Cu2PBr (R3m)

The starting structure is that of CdS (F-43m), with Cd replaced by Cu and S replaced by equal parts of P and Br in one ordered arrangement.

Structure relaxed by PBE in the program VASP. Relaxed separately: the machine-learned potential PET-MAD-S 1.6.

Computing times, on virtual CPUs of a shared server
Method | k-points | One run
PBE (VASP) | 12×12×12 | 3 min on 1 CPU
PET-MAD-S 1.6 | n/a | under 1 s on 1 CPU
One run is the wall time to compute the 4-atom cell from scratch, at fixed geometry with those k-points, plus any analysis of its bands, orbitals and charges, which differs between methods.

The density of states is a broadened average over interpolated bands, and can be 20% or more from the value at the Fermi level itself. The formation energy's elemental references include the Br2 molecule and orthorhombic P. The Fermi velocity is from interpolated bands, which at times puts it 10 to 20% too low.

The crystal is trigonal (R3m). Its primitive cell in extended XYZ format, in Å:
4
Lattice="-3.6426 0 0 1.8213 -3.1546 0 1.8213 1.0515 7.025" pbc="T T T"
P -1.821 -1.052 0.999
Cu 0 0 0.09
Cu -1.821 -1.052 3.161
Br 0 -2.103 4.531

Property | Method and value
Formation energy (eV/atom) | PBE gives −0.021, PET-MAD-S 1.6 gives −0.059
Volume per atom (Å³) | PBE gives 20.18, PET-MAD-S 1.6 gives 19.52
Bulk modulus (GPa) | PET-MAD-S 1.6 gives 59
Density of states at E_F (states/eV per atom) | PBE gives 0.52
Mean Fermi velocity (10⁵ m/s) | PBE gives 4.3

It has no band gap in PBE, and the states at the Fermi level are mainly Cu d and P p.

At 0 K, PET-MAD-S 1.6 finds no imaginary vibration in a supercell of 16 atoms.